Relaxed structures: AlBN2

In AlBN2, every Al atom was replaced by Sc, In or Sb. Each began in the structure of AlBN2, and the atoms and the lattice relaxed within its symmetry.

ScBN2 (P-6m2), unstable to distortion according to a learned potential, relaxed in rVV10 (doubtful):
{"group": "P-6m2", "cell": {"a": 3.188, "c": 6.733}, "sites": [["B", "1b", 0, 0, 0.5], ["N", "1d", "1/3", "2/3", 0.5], ["N", "1e", "2/3", "1/3", 0], ["Sc", "1a", 0, 0, 0]]}

InBN2 (P-6m2), unstable to distortion according to a learned potential, relaxed in rVV10 (doubtful):
{"group": "P-6m2", "cell": {"a": 3.269, "c": 6.784}, "sites": [["B", "1b", 0, 0, 0.5], ["In", "1a", 0, 0, 0], ["N", "1d", "1/3", "2/3", 0.5], ["N", "1e", "2/3", "1/3", 0]]}

SbBN2 (P-6m2), unstable to distortion according to a learned potential, relaxed in rVV10:
{"group": "P-6m2", "cell": {"a": 3.382, "c": 5.059}, "sites": [["B", "1b", 0, 0, 0.5], ["N", "1d", "1/3", "2/3", 0.5], ["N", "1e", "2/3", "1/3", 0], ["Sb", "1a", 0, 0, 0]]}

SbBN2 (P-6m2), held on the lattice of AlBN2, relaxed in rVV10 (doubtful):
{"group": "P-6m2", "cell": {"a": 2.879, "c": 7.033}, "sites": [["B", "1b", 0, 0, 0.5], ["N", "1d", "1/3", "2/3", 0.5], ["N", "1e", "2/3", "1/3", 0], ["Sb", "1a", 0, 0, 0]]}
